Orthorhombic Ca3ZnO4 from first principles

Ca3ZnO4 was derived from Mg3ZnO4 (Imm2; itself made from MgO by substitution) by replacing Mg by Ca.

VASP relaxed the cell in PBE, with PBE PAW potentials (O, Ca_sv, Zn), a 520 eV cutoff, Gaussian smearing of 0.1 eV. A copy was also relaxed with the machine-learned potential MACE-MPA-0.

Computing times, on virtual CPUs of a shared server
Method | k-points | One run
PBE (VASP) | 12×12×12 | 3.6 min on 8 CPUs
MACE-MPA-0 | n/a | under 1 s on 1 CPU
One run is the wall time to compute the 8-atom cell from scratch, at fixed geometry with those k-points, plus any analysis of its bands, orbitals and charges, which differs between methods.

The crystal is orthorhombic (Imm2). Its primitive cell in extended XYZ format, in Å:
8
Lattice="-1.9186 3.3788 -4.8183 1.9186 3.3788 4.8183 1.9186 -3.3788 -4.8183" pbc="T T T"
O 0 2.086 0
O 0 4.497 -2.329
O 0 2.433 -4.818
O 1.919 1.118 -2.489
Ca 1.919 -1.123 -2.473
Ca 0 2.256 -2.346
Ca 0 4.578 0
Zn 1.919 1.048 0

Ca has 5 O at 2.24 to 2.49 Å; Zn has 5 O at 1.99 to 2.49 Å.

Band gap (eV): PBE gives 2.13
Formation energy (eV/atom): PBE gives −2.471, MACE-MPA-0 gives −2.602
Volume per atom (Å³): PBE gives 15.62, MACE-MPA-0 gives 15.68

In PBE the gap is direct; the valence edge is mainly O p; the conduction edge is mainly Zn s and O s.

At 0 K, MACE-MPA-0 finds it unstable, with imaginary vibration at the zone centre (down to 87i cm⁻¹).